Relaxed structures from a DFT study of interstitial Pd in ZrO2 (P21/c)

They can include metastable forms and reference structures, such as a clean host or a free molecule. Learned potentials proposed many of the starting structures, and made any amorphous part.

A periodic cell (O48PdZr24, charge +2), relaxed in r2SCAN:
73
Lattice="6.0144 -5.2253 -5.2696 6.0144 5.2253 -5.2696 3.4302 0 10.5104" pbc="T T T"
O 8.5 0.884 -7.064
Zr 10.194 -0.223 -6.74
Zr 7.287 -2.765 -6.377
Zr 7.303 2.385 -6.387
O 9.053 -1.765 -6.064
O 10.929 1.269 -5.354
O 6.27 -1.268 -5.197
O 11.418 -1.264 -5.154
O 6.181 3.939 -5.115
O 8.146 1.77 -4.484
O 8.07 -3.493 -4.401
Zr 9.898 -2.383 -4.161
Zr 9.917 2.765 -4.174
Zr 7.008 0.222 -3.81
Zr 12.104 0.202 -3.738
Zr 6.65 -5.042 -3.592
O 8.708 -0.874 -3.49
O 5.424 1.345 -2.811
O 10.514 1.331 -2.754
O 5.238 -3.841 -2.68
O 5.951 -1.389 -2.606
O 11.001 -1.36 -2.531
O 5.761 3.876 -2.473
O 7.622 -4.405 -1.808
O 7.68 0.84 -1.841
O 2.634 0.902 -1.779
O 12.832 0.865 -1.821
Zr 4.535 -0.195 -1.692
Zr 9.422 -0.228 -1.533
Zr 14.543 -0.225 -1.533
Zr 6.523 -2.841 -1.084
Zr 6.554 2.405 -1.113
O 3.109 -1.71 -0.868
O 8.272 3.483 -0.867
O 8.258 -1.777 -0.846
O 5.004 1.28 -0.166
O 10.07 1.269 -0.138
Pd 2.592 0.014 0
O 5.443 -1.277 0.055
O 10.561 -1.27 0.099
O 7.252 -3.481 0.825
O 7.272 1.763 0.804
O 12.378 1.763 0.796
Zr 8.991 -2.398 1.091
Zr 8.998 2.833 1.083
Zr 6.088 0.222 1.493
Zr 11.209 0.227 1.493
O 2.549 -0.889 1.769
O 7.801 -0.865 1.775
O 12.945 -0.852 1.807
O 7.827 4.36 1.802
O 9.69 -3.884 2.531
O 4.465 1.327 2.483
O 9.63 1.358 2.491
O 4.929 -1.345 2.696
O 10.115 -1.333 2.716
O 10.15 3.897 2.748
O 6.791 0.867 3.422
Zr 3.407 -0.188 3.728
Zr 8.527 -0.202 3.697
Zr 5.626 -2.832 4.138
Zr 5.616 2.389 4.144
O 7.361 -1.74 4.407
O 7.34 3.466 4.426
O 4.038 1.257 5.14
O 9.214 1.263 5.11
O 9.177 -3.955 5.171
O 4.562 -1.257 5.36
O 6.351 1.727 6.088
Zr 8.097 -2.389 6.31
Zr 8.059 2.816 6.342
Zr 5.192 0.184 6.771
O 6.985 -0.84 7.048

A periodic cell (O48PdZr24, charge +4), relaxed in r2SCAN:
73
Lattice="6.0144 -5.2253 -5.2696 6.0144 5.2253 -5.2696 3.4302 0 10.5104" pbc="T T T"
O 8.585 0.95 -7.19
Zr 10.174 -0.27 -6.797
O 9.04 -1.729 -6.063
O 10.891 1.238 -5.397
O 11.423 -1.281 -5.198
O 6.193 3.84 -5.213
O 6.383 -1.446 -4.908
O 8.202 -3.64 -4.565
O 8.119 1.681 -4.555
Zr 9.999 -2.438 -4.251
Zr 9.772 2.828 -4.162
Zr 6.863 0.367 -3.76
Zr 12.047 0.192 -3.739
Pd 7.136 -2.52 -3.37
O 8.518 -1.102 -3.447
O 5.517 -3.734 -2.908
O 10.456 1.335 -2.79
O 5.331 1.386 -2.774
O 10.899 -1.319 -2.574
O 5.788 3.946 -2.553
O 5.929 -1.272 -2.39
O 7.755 -3.975 -2.03
O 7.746 0.981 -1.951
O 2.53 0.902 -1.866
O 12.809 0.9 -1.881
Zr 14.507 -0.247 -1.599
Zr 4.189 -0.208 -1.535
Zr 9.381 -0.207 -1.498
Zr 6.523 2.424 -1.155
Zr 6.417 -2.774 -0.847
O 3.005 -1.691 -0.808
O 8.153 3.642 -0.827
O 8.141 -1.616 -0.724
O 4.924 1.275 -0.172
O 10.029 1.275 -0.166
O 10.534 -1.276 0.091
O 5.31 -1.267 0.151
O 7.258 1.715 0.706
O 12.33 1.688 0.69
O 7.282 -3.558 0.808
Zr 8.954 2.858 1.045
Zr 8.985 -2.382 1.092
Zr 0.823 -0.007 1.41
Zr 6.061 0.231 1.469
Zr 11.159 0.207 1.484
O 2.551 -0.92 1.848
O 7.738 -0.901 1.79
O 12.896 -0.893 1.802
O 7.722 4.291 1.815
O 9.638 -3.894 2.441
O 4.494 1.347 2.456
O 9.613 1.345 2.458
O 4.913 -1.317 2.721
O 10.1 3.885 2.68
O 10.077 -1.323 2.764
O 6.797 0.936 3.349
Zr 8.448 -0.15 3.617
Zr 3.403 -0.174 3.688
Zr 10.74 -2.881 4.022
Zr 5.559 -2.84 4.061
Zr 5.582 2.414 4.115
Zr 10.759 2.38 4.065
O 7.375 -1.724 4.391
O 7.284 3.508 4.433
O 9.247 -4.026 5.048
O 9.194 1.179 5.094
O 4.013 1.288 5.095
O 4.526 -1.266 5.312
O 6.346 1.689 6
Zr 7.887 -2.41 6.246
Zr 7.999 2.81 6.31
Zr 5.148 0.195 6.722
O 6.926 -0.877 7.073

A periodic cell (O48PdZr24), relaxed in r2SCAN:
73
Lattice="6.0144 -5.2253 -5.2696 6.0144 5.2253 -5.2696 3.4302 0 10.5104" pbc="T T T"
O 8.569 0.869 -7.086
Zr 10.331 -0.276 -6.891
Zr 7.373 -2.848 -6.385
Zr 7.353 2.403 -6.366
O 9.175 -1.874 -6.211
O 10.972 1.251 -5.413
O 11.554 -1.338 -5.222
O 6.261 3.987 -5.194
O 6.261 -1.289 -5.144
O 8.144 -3.523 -4.514
Pd 9.268 0.292 -4.536
O 7.903 1.991 -4.313
Zr 9.89 -2.42 -4.226
Zr 6.801 0.18 -3.679
Zr 12.091 0.196 -3.748
O 8.469 -1.16 -3.313
O 5.372 -3.891 -2.767
O 5.305 1.34 -2.724
O 10.562 1.429 -2.705
O 5.889 3.854 -2.586
O 5.792 -1.351 -2.488
O 10.985 -1.324 -2.533
O 7.689 -4.333 -1.83
O 2.493 0.805 -1.81
O 7.694 0.825 -1.837
O 12.846 0.858 -1.828
Zr 14.574 -0.218 -1.565
Zr 9.417 -0.255 -1.512
Zr 4.233 -0.227 -1.505
Zr 6.517 -2.833 -1.094
Zr 6.534 2.383 -1.13
O 8.284 3.455 -0.873
O 3.095 -1.779 -0.804
O 8.217 -1.723 -0.76
O 4.95 1.24 -0.114
O 10.077 1.243 -0.113
O 5.408 -1.272 0.137
O 10.567 -1.281 0.103
O 7.263 -3.499 0.81
O 7.287 1.716 0.788
O 12.398 1.739 0.803
Zr 8.989 -2.401 1.11
Zr 8.999 2.817 1.083
Zr 3.822 -2.294 1.158
Zr 0.925 0.239 1.496
Zr 6.091 0.223 1.529
Zr 11.218 0.214 1.515
O 12.976 -0.866 1.741
O 7.807 -0.887 1.823
O 2.697 -0.767 1.801
O 7.815 4.341 1.783
O 9.651 -3.891 2.499
O 9.651 1.335 2.511
O 4.525 1.371 2.513
O 10.147 -1.348 2.733
O 10.142 3.861 2.72
O 4.986 -1.296 2.762
O 6.837 0.871 3.444
Zr 3.408 -0.189 3.745
Zr 8.56 -0.233 3.725
Zr 5.649 2.394 4.148
Zr 5.642 -2.827 4.159
O 7.378 -1.754 4.427
O 7.384 3.465 4.406
O 9.209 -3.952 5.123
O 9.193 1.246 5.132
O 4.067 1.272 5.143
O 4.558 -1.272 5.374
O 6.394 1.744 6.072
Zr 8.111 -2.415 6.347
Zr 8.145 2.823 6.316
Zr 5.22 0.209 6.772
O 6.952 -0.871 7.05

A periodic cell (O48PdZr24, charge +1, atomic moments summing to 1 μB), relaxed in r2SCAN:
73
Lattice="6.0144 -5.2253 -5.2696 6.0144 5.2253 -5.2696 3.4302 0 10.5104" pbc="T T T"
O 8.487 0.831 -7.062
Zr 10.206 -0.227 -6.744
Zr 7.308 -2.787 -6.37
Zr 7.342 2.383 -6.393
O 9.063 -1.765 -6.063
O 10.933 1.257 -5.356
O 6.267 -1.258 -5.197
O 11.415 -1.266 -5.147
O 6.192 3.936 -5.115
O 8.137 1.764 -4.486
O 8.01 -3.391 -4.339
Zr 9.859 -2.383 -4.157
Zr 9.893 2.786 -4.182
Zr 6.995 0.225 -3.808
Zr 12.093 0.205 -3.74
Zr 6.708 -5.035 -3.583
O 8.717 -0.827 -3.49
O 5.419 1.343 -2.811
O 10.512 1.344 -2.754
O 5.254 -3.853 -2.686
O 5.933 -1.377 -2.598
O 10.992 -1.356 -2.533
O 5.767 3.878 -2.472
O 2.643 0.975 -1.902
O 7.626 -4.401 -1.777
O 7.678 0.854 -1.832
O 12.821 0.853 -1.811
Zr 4.479 -0.197 -1.703
Zr 9.416 -0.218 -1.534
Zr 14.548 -0.225 -1.534
Zr 6.508 -2.833 -1.084
Zr 6.542 2.407 -1.103
O 3.168 -1.822 -0.933
O 8.253 -1.77 -0.851
O 8.252 3.487 -0.808
O 4.993 1.285 -0.167
O 10.069 1.27 -0.135
Pd 2.596 0.012 0.003
O 5.444 -1.267 0.06
O 10.561 -1.271 0.095
O 7.241 -3.468 0.834
O 7.266 1.761 0.819
O 12.381 1.764 0.806
Zr 8.986 -2.397 1.089
Zr 8.997 2.837 1.098
Zr 6.082 0.223 1.493
Zr 11.215 0.217 1.494
O 7.81 -0.853 1.768
O 12.951 -0.86 1.793
O 7.823 4.366 1.805
O 2.531 -0.976 1.891
O 9.662 -3.886 2.529
O 4.457 1.324 2.483
O 9.639 1.354 2.492
O 4.955 -1.34 2.7
O 10.118 -1.346 2.714
O 10.158 3.9 2.747
O 6.793 0.858 3.422
Zr 3.401 -0.221 3.735
Zr 8.537 -0.206 3.698
Zr 5.629 -2.83 4.14
Zr 5.618 2.386 4.131
O 7.374 -1.758 4.394
O 7.348 3.464 4.411
O 4.038 1.261 5.142
O 9.217 1.264 5.106
O 9.174 -3.961 5.166
O 4.563 -1.263 5.357
O 6.367 1.732 6.035
Zr 8.11 -2.396 6.31
Zr 8.073 2.815 6.332
Zr 5.2 0.218 6.765
O 6.987 -0.833 7.008

A periodic cell (O48PdZr24, charge +3, atomic moments summing to 0.9 μB), relaxed in r2SCAN:
73
Lattice="6.0144 -5.2253 -5.2696 6.0144 5.2253 -5.2696 3.4302 0 10.5104" pbc="T T T"
O 8.493 0.875 -7.052
Zr 10.184 -0.228 -6.739
O 9.045 -1.785 -6.068
O 10.931 1.264 -5.355
O 6.269 -1.266 -5.195
O 11.416 -1.266 -5.158
O 6.187 3.947 -5.117
O 8.155 1.785 -4.482
O 8.086 -3.532 -4.407
Zr 9.915 -2.372 -4.158
Zr 9.943 2.732 -4.164
Zr 7.017 0.226 -3.812
Zr 12.114 0.193 -3.739
Zr 6.61 -5.036 -3.589
O 8.709 -0.874 -3.5
O 5.427 1.345 -2.808
O 10.523 1.323 -2.751
O 5.229 -3.839 -2.672
O 5.957 -1.389 -2.61
O 11.006 -1.358 -2.533
O 5.759 3.878 -2.474
O 7.637 -4.401 -1.841
O 7.679 0.841 -1.842
O 12.839 0.876 -1.823
Zr 4.577 -0.193 -1.692
O 2.636 0.892 -1.743
Zr 9.421 -0.227 -1.531
Zr 14.538 -0.224 -1.539
Zr 6.532 -2.841 -1.085
Zr 6.561 2.41 -1.111
O 3.1 -1.692 -0.871
O 8.272 3.491 -0.873
O 8.259 -1.774 -0.849
O 4.998 1.276 -0.164
O 10.07 1.271 -0.139
Pd 2.587 0.002 -0.005
O 5.44 -1.281 0.053
O 10.561 -1.271 0.098
O 7.263 -3.498 0.805
O 7.269 1.764 0.805
O 12.375 1.769 0.805
Zr 8.991 -2.397 1.085
Zr 8.997 2.828 1.083
Zr 6.093 0.223 1.498
Zr 11.209 0.226 1.49
O 2.537 -0.891 1.732
O 7.793 -0.876 1.78
O 12.949 -0.845 1.804
O 7.833 4.361 1.801
O 9.701 -3.881 2.534
O 4.459 1.327 2.48
O 9.625 1.356 2.493
O 4.916 -1.345 2.693
O 10.108 -1.324 2.711
O 10.157 3.897 2.75
O 6.784 0.864 3.426
Zr 3.419 -0.185 3.739
Zr 8.517 -0.194 3.698
Zr 5.625 -2.831 4.143
Zr 10.688 -2.733 4.123
Zr 5.619 2.396 4.146
Zr 10.715 2.372 4.118
O 7.352 -1.728 4.424
O 7.346 3.462 4.425
O 4.04 1.253 5.139
O 9.215 1.264 5.117
O 9.177 -3.947 5.175
O 4.562 -1.254 5.359
O 6.347 1.728 6.099
Zr 8.085 -2.386 6.314
Zr 8.055 2.813 6.34
Zr 5.183 0.183 6.759
O 6.977 -0.83 7.073

A periodic cell (O48PdZr24, charge +4), relaxed in r2SCAN:
73
Lattice="6.0144 -5.2253 -5.2696 6.0144 5.2253 -5.2696 3.4302 0 10.5104" pbc="T T T"
O 8.479 0.833 -7.095
Zr 10.225 -0.216 -6.886
Zr 7.326 2.383 -6.407
O 9.113 -1.791 -6.155
O 11.531 -1.21 -5.287
O 10.785 1.207 -5.297
O 6.257 -1.252 -5.226
O 6.231 3.933 -5.195
O 8.112 -3.46 -4.435
Zr 10.098 -2.344 -4.43
O 8.042 1.737 -4.443
Zr 9.724 2.852 -4.127
Zr 6.87 0.236 -3.806
Zr 12.091 0.215 -3.698
O 8.711 -0.909 -3.529
O 5.265 -3.928 -2.717
Pd 8.152 -2.611 -2.655
O 6.295 -1.631 -2.656
O 5.359 1.26 -2.741
O 10.486 1.39 -2.719
O 11.036 -1.297 -2.598
O 5.816 3.835 -2.595
O 7.718 0.831 -1.868
O 7.591 -4.314 -1.786
O 12.827 0.874 -1.811
O 2.464 0.841 -1.729
Zr 14.552 -0.229 -1.569
Zr 4.125 -0.161 -1.501
Zr 9.49 -0.108 -1.532
Zr 6.577 2.371 -1.187
Zr 6.202 -2.883 -0.883
O 8.189 -1.764 -0.876
O 8.258 3.489 -0.872
O 3.06 -1.784 -0.824
O 4.961 1.27 -0.117
O 10.073 1.291 -0.121
O 5.326 -1.271 0.075
O 10.513 -1.267 0.063
O 7.191 -3.437 0.839
O 7.23 1.778 0.775
O 12.378 1.773 0.79
Zr 9.013 -2.457 1.095
Zr 8.976 2.839 1.091
Zr 0.796 0.107 1.487
Zr 6.161 0.16 1.457
Zr 11.195 0.228 1.495
O 12.92 -0.875 1.736
O 7.82 -0.845 1.687
O 2.57 -0.829 1.82
O 7.822 4.389 1.78
O 9.661 -3.886 2.501
O 9.586 1.347 2.491
O 3.998 1.629 2.612
O 4.928 -1.261 2.698
O 10.071 -1.34 2.695
O 10.146 3.877 2.704
O 6.616 0.856 3.353
Zr 8.51 -0.183 3.689
Zr 3.417 -0.236 3.759
Zr 5.64 -2.791 4.14
Zr 10.72 -2.767 4.101
Zr 5.605 2.455 4.176
O 7.367 -1.726 4.391
O 7.355 3.45 4.405
O 9.221 -3.96 5.134
O 9.151 1.261 5.107
O 4.03 1.25 5.181
O 4.567 -1.262 5.358
O 6.35 1.725 6.075
Zr 8.112 -2.456 6.289
Zr 8.078 2.791 6.325
Zr 5.207 0.182 6.776
O 7.103 -0.856 7.113

A periodic cell (O48PdZr24, charge +3, atomic moments summing to 0.9 μB), relaxed in r2SCAN:
73
Lattice="6.0144 -5.2253 -5.2696 6.0144 5.2253 -5.2696 3.4302 0 10.5104" pbc="T T T"
O 8.52 0.838 -7.101
Zr 10.284 -0.208 -6.804
Zr 7.414 2.426 -6.394
Zr 7.394 -2.82 -6.344
O 9.136 -1.769 -6.126
O 10.921 1.283 -5.411
O 6.31 -1.272 -5.228
O 11.443 -1.253 -5.19
O 6.268 3.949 -5.17
O 8.043 1.789 -4.484
O 8.12 -3.458 -4.442
Zr 4.782 -2.472 -4.174
Zr 9.86 -2.377 -4.193
Zr 9.845 2.834 -4.207
Zr 4.754 2.879 -4.147
Zr 6.939 0.206 -3.751
Zr 12.081 0.243 -3.795
O 8.676 -0.831 -3.509
O 5.372 -3.884 -2.754
O 5.328 1.355 -2.763
O 10.483 1.373 -2.794
O 5.803 -1.332 -2.58
O 10.986 -1.309 -2.58
O 5.869 3.888 -2.537
O 7.686 -4.362 -1.825
O 2.48 0.833 -1.8
O 7.652 0.865 -1.831
O 12.794 0.894 -1.834
Zr 9.395 -0.178 -1.581
Zr 4.286 -0.169 -1.538
Zr 14.485 -0.211 -1.514
Zr 6.496 -2.822 -1.139
Zr 6.506 2.418 -1.129
O 3.105 -1.755 -0.913
O 8.242 -1.745 -0.894
O 8.285 3.464 -0.857
O 10.093 1.304 -0.163
O 4.933 1.273 -0.13
O 10.576 -1.234 0.022
O 5.401 -1.248 0.07
O 12.45 1.794 0.747
O 7.224 -3.432 0.788
O 7.232 1.777 0.841
Zr 8.971 -2.387 1.003
Zr 8.941 2.839 1.053
Zr 11.321 0.246 1.416
Zr 0.949 0.209 1.522
Zr 6.051 0.2 1.474
O 7.861 -0.813 1.732
O 13.011 -0.845 1.744
O 2.69 -0.844 1.77
O 7.821 4.412 1.775
O 9.719 1.362 2.434
O 4.545 1.36 2.518
O 9.533 -3.823 2.561
O 10.258 -1.389 2.602
O 5.014 -1.32 2.706
O 10.068 3.894 2.74
O 6.918 0.903 3.443
Zr 8.845 -0.216 3.466
Zr 3.4 -0.188 3.698
Zr 5.586 -2.83 4.095
Zr 5.57 2.509 4.106
O 7.418 -1.681 4.363
O 7.335 3.476 4.439
O 9.111 1.216 5.112
O 9.214 -3.959 5.152
Pd 6.931 0.042 5.234
O 4.047 1.299 5.161
O 4.602 -1.204 5.349
O 6.357 1.738 6.101
O 6.874 -0.856 7
Zr 4.936 0.233 6.951

A periodic cell (O48PdZr24, charge +1, atomic moments summing to 1 μB), relaxed in r2SCAN:
73
Lattice="6.0144 -5.2253 -5.2696 6.0144 5.2253 -5.2696 3.4302 0 10.5104" pbc="T T T"
O 8.492 0.881 -7.088
Zr 10.232 -0.196 -6.831
Zr 7.325 2.429 -6.389
O 9.054 -1.735 -6.143
O 10.908 1.297 -5.394
O 6.2 -1.253 -5.219
O 11.364 -1.244 -5.208
O 6.223 3.986 -5.185
O 8.047 -3.457 -4.498
O 8.054 1.778 -4.46
Zr 9.787 -2.383 -4.219
Zr 9.788 2.849 -4.185
Zr 6.876 0.234 -3.782
Zr 11.982 0.204 -3.778
O 8.616 -0.844 -3.517
O 5.291 -3.857 -2.785
O 5.304 1.363 -2.792
O 10.412 1.353 -2.745
O 5.808 -1.332 -2.571
O 10.948 -1.328 -2.6
O 5.792 3.905 -2.558
O 7.619 -4.334 -1.884
O 2.51 0.877 -1.842
O 7.608 0.861 -1.837
O 12.741 0.891 -1.815
Zr 4.234 -0.208 -1.559
Zr 9.348 -0.211 -1.595
Zr 14.539 -0.192 -1.577
Zr 6.449 -2.816 -1.168
Zr 6.446 2.419 -1.162
Zr 11.396 2.415 -0.979
O 8.237 -1.781 -0.909
O 8.189 3.486 -0.861
O 3.055 -1.731 -0.842
O 4.871 1.28 -0.163
O 9.928 1.245 -0.084
O 10.609 -1.23 0.003
O 5.39 -1.262 0.084
O 7.312 -3.568 0.678
O 7.137 1.826 0.797
O 12.32 1.772 0.801
Zr 9.151 -2.42 0.918
Zr 8.871 2.863 1.116
Zr 0.857 0.24 1.48
Zr 11.172 0.226 1.515
Zr 6.007 0.259 1.451
O 7.892 -0.698 1.604
O 2.588 -0.839 1.762
O 12.916 -0.843 1.755
O 7.723 4.398 1.793
O 9.675 -3.886 2.43
Pd 7.124 -2.449 2.461
O 4.452 1.368 2.454
O 9.6 1.382 2.509
O 4.865 -1.321 2.741
O 10.116 -1.331 2.665
O 10.075 3.904 2.714
O 6.799 0.868 3.367
Zr 3.315 -0.192 3.681
Zr 8.552 -0.156 3.675
Zr 10.761 -2.821 4.085
Zr 5.651 2.407 4.057
O 7.212 -1.635 4.447
O 7.363 3.49 4.373
O 9.146 -3.919 5.075
O 4.081 1.277 5.057
O 9.173 1.286 5.101
O 4.437 -1.257 5.388
O 6.351 1.767 6.018
Zr 8.086 -2.38 6.312
Zr 8.079 2.854 6.322
Zr 5.208 0.219 6.753
O 6.908 -0.877 7.047

A periodic cell (O96PdZr48, charge +2), relaxed in r2SCAN:
145
Lattice="-4.2916 10.4506 -5.2504 -4.2916 -10.4506 -5.2504 -6.8758 0 10.5295" pbc="T T T"
Zr -7.958 0.196 -8.82
O -8.839 -1.337 -7.712
O -6.928 -4.35 -7.063
O -6.991 0.851 -7.041
Zr -10.428 -0.218 -6.702
Zr -8.107 -2.832 -6.335
Zr -8.123 2.428 -6.328
O -6.369 -1.739 -6.107
O -6.371 3.479 -6.072
O -4.528 -3.957 -5.372
O -4.535 1.268 -5.38
O -4.542 6.48 -5.36
O -4.565 -9.177 -5.317
O -9.68 1.268 -5.346
O -9.21 -1.271 -5.138
O -7.359 -3.468 -4.426
O -7.341 1.772 -4.428
O -7.389 6.958 -4.429
Zr -5.668 -7.595 -4.151
Zr -10.766 -2.432 -4.155
Zr -5.606 -2.403 -4.16
Zr -5.604 2.847 -4.144
Zr -5.687 8.031 -4.134
Zr -8.461 0.215 -3.782
Zr -8.545 -5.008 -3.716
Zr -3.385 -5.006 -3.726
Zr -3.387 0.215 -3.726
Zr -8.551 5.43 -3.709
Zr -3.385 5.446 -3.73
O -6.752 -0.849 -3.475
O -6.81 -6.074 -3.442
O -11.9 -0.858 -3.438
O -6.803 4.36 -3.44
O -10.051 1.333 -2.771
O -5.078 -9.06 -2.675
O -10.123 -3.889 -2.712
O -4.965 -3.885 -2.742
O -4.955 1.35 -2.738
O -4.958 6.579 -2.731
O -9.519 -1.394 -2.559
O -4.475 -6.565 -2.521
O -4.466 -1.351 -2.516
O -9.64 3.868 -2.501
O -4.471 3.891 -2.513
O -7.789 -4.381 -1.79
O -2.638 -4.365 -1.813
O -7.787 0.841 -1.803
O -12.84 0.895 -1.758
O -2.635 0.875 -1.799
O -7.795 6.089 -1.793
Zr -10.931 -0.201 -1.663
Zr -6.053 -5.447 -1.517
Zr -6.04 -0.222 -1.517
Zr -6.047 5.017 -1.523
Zr -8.929 -2.86 -1.082
Zr -3.837 -2.841 -1.108
Zr -8.912 2.415 -1.099
Zr -3.831 2.397 -1.098
Zr -8.994 7.601 -1.088
O -7.24 -6.985 -0.805
O -7.213 -1.761 -0.821
O -2.108 -1.759 -0.823
O -12.368 -1.726 -0.839
O -7.21 3.489 -0.803
O -2.09 3.487 -0.821
O -7.259 8.679 -0.803
O -10.549 -3.955 -0.084
O -5.407 -3.968 -0.105
O -10.464 1.285 -0.142
O -5.4 1.267 -0.106
O -10.558 6.491 -0.087
O -5.393 6.494 -0.101
Pd -12.881 0.002 0.025
O -10.071 -6.496 0.14
O -4.913 -6.498 0.119
O -10.032 -1.278 0.083
O -4.906 -1.271 0.124
O -10.055 3.968 0.128
O -4.899 3.963 0.122
O -13.358 -3.469 0.831
O -8.215 -3.492 0.838
O -8.198 1.755 0.841
O -3.093 1.757 0.838
O -8.225 6.967 0.838
O -8.228 -8.717 0.873
O -13.399 1.727 0.889
Zr -6.491 -7.622 1.103
Zr -11.581 -2.472 1.121
Zr -6.475 -2.401 1.116
Zr -6.47 2.838 1.126
Zr -11.589 2.862 1.124
Zr -9.384 -5.022 1.547
Zr -9.376 0.222 1.52
Zr -4.267 0.219 1.535
Zr -9.394 5.453 1.546
O -7.669 -6.105 1.831
O -12.924 -0.895 1.806
O -7.67 -0.878 1.816
O -2.52 -0.845 1.821
O -12.823 4.331 1.824
O -7.668 4.362 1.831
O -10.969 -3.891 2.533
O -5.835 -3.895 2.531
O -10.997 1.333 2.501
O -5.84 1.347 2.534
O -10.987 6.571 2.544
O -10.546 -1.349 2.723
O -10.504 -6.563 2.764
O -5.352 -1.353 2.757
O -10.487 3.877 2.753
O -5.342 3.882 2.76
O -10.478 9.115 2.797
O -8.656 -4.365 3.472
O -3.554 0.848 3.492
O -8.668 0.855 3.455
O -8.65 6.119 3.473
Zr -12.09 -5.432 3.75
Zr -6.921 -5.449 3.748
Zr -6.92 -0.219 3.743
Zr -6.922 5.003 3.744
Zr -12.072 -0.191 3.76
Zr -12.079 4.995 3.751
Zr -9.892 -7.981 4.177
Zr -9.829 -2.826 4.172
Zr -9.825 2.392 4.168
Zr -4.702 2.4 4.178
Zr -9.886 7.586 4.174
O -8.115 -6.984 4.467
O -8.101 -1.743 4.454
O -8.096 3.471 4.452
O -6.263 1.257 5.176
O -10.925 -6.498 5.381
O -10.92 -1.259 5.372
O -5.772 -1.271 5.399
O -10.915 3.957 5.384
O -11.01 9.161 5.439
O -9.088 -3.474 6.095
O -9.082 1.739 6.093
Zr -7.358 -2.394 6.38
Zr -7.354 2.823 6.376
Zr -5.111 0.188 6.789
O -8.516 -0.859 7.093
O -8.526 4.362 7.076
O -6.636 1.345 7.824
Zr -7.806 -0.226 9.028

A periodic cell (O96PdZr48, charge +4), relaxed in r2SCAN:
145
Lattice="-4.2916 10.4506 -5.2504 -4.2916 -10.4506 -5.2504 -6.8758 0 10.5295" pbc="T T T"
Zr -7.71 0.252 -8.99
O -8.766 -1.324 -7.776
O -6.931 0.893 -7.069
O -6.944 -4.337 -7.001
Zr -10.359 -0.213 -6.766
Zr -8.132 -2.783 -6.388
Zr -8.108 2.409 -6.362
O -6.319 -1.727 -6.113
O -6.396 3.518 -6.087
O -4.551 -9.161 -5.361
O -9.688 1.286 -5.351
O -4.532 1.297 -5.37
O -4.582 6.497 -5.37
O -4.489 -3.947 -5.346
O -9.179 -1.252 -5.166
O -7.325 1.7 -4.458
O -7.329 -3.456 -4.401
Zr -5.347 -2.335 -4.392
O -7.378 6.991 -4.432
Zr -10.764 -2.465 -4.171
Zr -5.609 2.842 -4.165
Zr -5.627 8.067 -4.153
Zr -5.651 -7.594 -4.14
Zr -3.287 -5.058 -3.782
Zr -8.56 0.262 -3.77
Zr -8.635 -5.118 -3.72
Zr -3.325 0.259 -3.726
Zr -8.533 5.439 -3.715
Zr -3.414 5.435 -3.714
O -6.745 -0.912 -3.486
O -6.86 -6.068 -3.396
O -11.772 -0.871 -3.359
O -6.803 4.354 -3.449
O -4.972 -9.06 -2.724
O -10.194 -3.936 -2.655
O -10.092 1.262 -2.704
O -4.959 1.354 -2.727
O -4.973 6.59 -2.72
O -5.439 -3.597 -2.62
Pd -7.3 -2.613 -2.615
O -9.16 -1.629 -2.612
O -4.406 -1.289 -2.576
O -4.507 -6.488 -2.527
O -9.628 3.835 -2.507
O -4.48 3.887 -2.513
O -2.826 -4.354 -1.872
O -7.739 0.844 -1.836
O -2.611 0.897 -1.808
O -7.793 6.081 -1.795
O -7.854 -4.313 -1.744
O -12.982 0.818 -1.724
Zr -6.039 -5.487 -1.461
Zr -5.964 -0.107 -1.511
Zr -6.068 5 -1.53
Zr -11.313 -0.167 -1.449
Zr -3.835 -2.76 -1.06
Zr -8.948 2.369 -1.092
Zr -3.791 2.416 -1.097
Zr -8.973 7.609 -1.079
O -7.275 -6.925 -0.773
Zr -9.253 -2.891 -0.84
O -12.371 -1.806 -0.795
O -7.271 -1.768 -0.83
O -2.093 -1.732 -0.831
O -7.232 3.461 -0.818
O -2.096 3.512 -0.796
O -7.222 8.686 -0.8
O -5.421 -3.973 -0.065
O -10.544 1.266 -0.081
O -5.375 1.282 -0.101
O -10.542 6.477 -0.078
O -5.353 6.482 -0.083
O -10.685 -4.037 0.013
O -10.068 -6.522 0.138
O -4.911 -6.511 0.12
O -10.111 -1.279 0.115
O -4.955 -1.256 0.102
O -10.049 3.937 0.129
O -4.932 3.944 0.12
O -8.211 1.713 0.815
O -3.076 1.766 0.837
O -8.214 6.958 0.849
O -8.203 -8.743 0.855
O -8.281 -3.498 0.882
O -13.461 -3.436 0.903
O -13.389 1.782 0.861
Zr -6.491 -7.634 1.131
Zr -11.618 2.81 1.103
Zr -6.516 2.81 1.115
Zr -11.738 -2.402 1.196
Zr -6.469 -2.442 1.157
Zr -4.24 0.226 1.549
Zr -9.429 -5.088 1.607
Zr -9.383 0.203 1.556
Zr -9.429 5.434 1.552
O -7.668 -6.117 1.837
O -7.657 -0.888 1.77
O -2.515 -0.855 1.814
O -12.825 -0.804 1.798
O -7.698 4.329 1.827
O -12.784 4.409 1.771
O -5.835 -3.9 2.545
O -5.829 1.339 2.532
O -10.962 1.353 2.529
O -11.02 6.577 2.543
O -10.978 -3.88 2.58
O -5.336 -1.364 2.739
O -10.498 -1.345 2.719
O -5.349 3.872 2.746
O -10.514 -6.578 2.769
O -10.542 3.889 2.767
O -10.455 9.1 2.754
O -8.651 -4.422 3.5
O -8.654 0.843 3.464
O -3.506 0.872 3.469
O -8.71 6.052 3.496
Zr -12.093 -5.427 3.742
Zr -6.894 -0.209 3.733
Zr -12.047 -0.137 3.691
Zr -6.984 4.967 3.745
Zr -6.889 -5.476 3.758
Zr -12.091 5.035 3.76
Zr -9.739 -2.823 4.102
Zr -9.858 -8.034 4.195
Zr -9.838 2.406 4.167
Zr -4.7 2.384 4.184
Zr -9.856 7.618 4.176
O -8.087 -7.006 4.437
O -8.015 -1.788 4.394
O -8.097 3.433 4.451
O -6.246 1.246 5.172
O -10.792 -1.188 5.285
O -10.932 -6.49 5.379
O -5.726 -1.271 5.389
O -10.938 3.98 5.377
O -10.934 9.2 5.376
O -9.106 -3.417 6.094
O -9.088 1.793 6.099
Zr -7.329 -2.391 6.372
Zr -7.347 2.82 6.382
Zr -5.092 0.191 6.788
O -8.473 -0.825 7.051
O -8.531 4.382 7.085
O -6.641 1.337 7.781
Zr -7.755 -0.207 8.996
